Relaxed structures: GaAlB3N5

The amount of O in GaAlB3N5 was varied, by putting it in place of one N atom (site 3 of 5) in cells of 40 and 10 atoms. In each cell the atoms and the lattice relaxed.

O substituting for N (site 3 of 5) in GaAlB3N5 (R3m), 5% O, spin-polarized, relaxed in PBEsol (VASP):
{"group": "R3m", "cell": {"a": 5.585, "c": 35.059}, "sites": [["Al", "3a", 0, 0, 0.2942], ["Al", "9b", 0.1723, 0.3446, 0.6259], ["B", "3a", 0, 0, 0.1066], ["B", "3a", 0, 0, 0.4997], ["B", "3a", 0, 0, 0.8904], ["B", "9b", 0.0012, 0.5006, 0.8914], ["B", "9b", 0.0031, 0.5015, 0.1074], ["B", "9b", 0.1668, 0.3336, 0.8324], ["Ga", "3a", 0, 0, 0.7083], ["Ga", "9b", 0.1667, 0.3335, 0.0386], ["N", "3a", 0, 0, 0.0633], ["N", "3a", 0, 0, 0.24], ["N", "3a", 0, 0, 0.4562], ["N", "3a", 0, 0, 0.8469], ["N", "9b", 0.0007, 0.5003, 0.8477], ["N", "9b", 0.0063, 0.5032, 0.0647], ["N", "9b", 0.1669, 0.3338, 0.9833], ["N", "9b", 0.1675, 0.3349, 0.7887], ["N", "9b", 0.1692, 0.3384, 0.5724], ["O", "3a", 0, 0, 0.6367]]}

O substituting for N (site 3 of 5) in GaAlB3N5 (R3m), 20% O, relaxed in PBEsol (VASP):
10
Lattice="-2.752 0 0 1.376 -2.3833 0 1.376 0.7944 13.3545" pbc="T T T"
N 0 0 1.486
B -1.376 -0.794 2.041
N -1.376 -0.794 3.515
Ga 0 -1.589 4.528
O 0 -1.589 8.214
Al 0 0 8.879
N 0 0 10.732
B 1.376 -0.794 11.275
N 1.376 -0.794 12.785
B 0 -1.589 13.334
